Relaxed structures: CdZn2HgTe4

In CdZn2HgTe4, a fraction x of the Zn atoms was replaced by Be. Every composition used one cell of 8 atoms with 2 of these sites, and the atoms and the lattice relaxed.

CdZn2HgTe4 (I-4), relaxed in WC (Quantum ESPRESSO):
{"group": "I-4", "cell": {"a": 6.307, "c": 12.504}, "sites": [["Cd", "2b", 0, 0, 0.5], ["Hg", "2c", 0, 0.5, 0.25], ["Te", "8g", 0.2251, 0.749, 0.8755], ["Zn", "2a", 0, 0, 0], ["Zn", "2d", 0, 0.5, 0.75]]}

CdZn2HgTe4 (I-4), relaxed in HSEsol (VASP):
{"group": "I-4", "cell": {"a": 6.278, "c": 12.483}, "sites": [["Cd", "2b", 0, 0, 0.5], ["Hg", "2c", 0, 0.5, 0.25], ["Te", "8g", 0.2268, 0.7497, 0.8751], ["Zn", "2a", 0, 0, 0], ["Zn", "2d", 0, 0.5, 0.75]]}

CdBeZnHgTe4 (I-4), relaxed in WC (Quantum ESPRESSO):
{"group": "I-4", "cell": {"a": 6.209, "c": 12.166}, "sites": [["Be", "2a", 0, 0, 0], ["Cd", "2b", 0, 0, 0.5], ["Hg", "2c", 0, 0.5, 0.25], ["Te", "8g", 0.2117, 0.7622, 0.8812], ["Zn", "2d", 0, 0.5, 0.75]]}

CdBeZnHgTe4 (I-4), relaxed in r2SCAN (GPAW):
{"group": "I-4", "cell": {"a": 6.248, "c": 12.215}, "sites": [["Be", "2a", 0, 0, 0], ["Cd", "2b", 0, 0, 0.5], ["Hg", "2c", 0, 0.5, 0.25], ["Te", "8g", 0.2116, 0.7612, 0.881], ["Zn", "2d", 0, 0.5, 0.75]]}

CdBeZnHgTe4 (I-4), relaxed in HSEsol (VASP):
{"group": "I-4", "cell": {"a": 6.178, "c": 12.126}, "sites": [["Be", "2a", 0, 0, 0], ["Cd", "2b", 0, 0, 0.5], ["Hg", "2c", 0, 0.5, 0.25], ["Te", "8g", 0.2132, 0.7633, 0.881], ["Zn", "2d", 0, 0.5, 0.75]]}

CdBeZnHgTe4 (I-4), relaxed in HSE06 (VASP):
{"group": "I-4", "cell": {"a": 6.25, "c": 12.258}, "sites": [["Be", "2a", 0, 0, 0], ["Cd", "2b", 0, 0, 0.5], ["Hg", "2c", 0, 0.5, 0.25], ["Te", "8g", 0.2125, 0.7642, 0.8814], ["Zn", "2d", 0, 0.5, 0.75]]}

CdBe2HgTe4 (I-4), relaxed in PBEsol (VASP):
{"group": "I-4", "cell": {"a": 6.101, "c": 11.787}, "sites": [["Be", "2a", 0, 0, 0], ["Be", "2d", 0, 0.5, 0.75], ["Cd", "2b", 0, 0, 0.5], ["Hg", "2c", 0, 0.5, 0.25], ["Te", "8g", 0.1984, 0.7489, 0.8755]]}

CdBe2HgTe4 (I-4), relaxed in WC (Quantum ESPRESSO):
{"group": "I-4", "cell": {"a": 6.117, "c": 11.808}, "sites": [["Be", "2a", 0, 0, 0], ["Be", "2d", 0, 0.5, 0.75], ["Cd", "2b", 0, 0, 0.5], ["Hg", "2c", 0, 0.5, 0.25], ["Te", "8g", 0.1983, 0.7486, 0.8756]]}
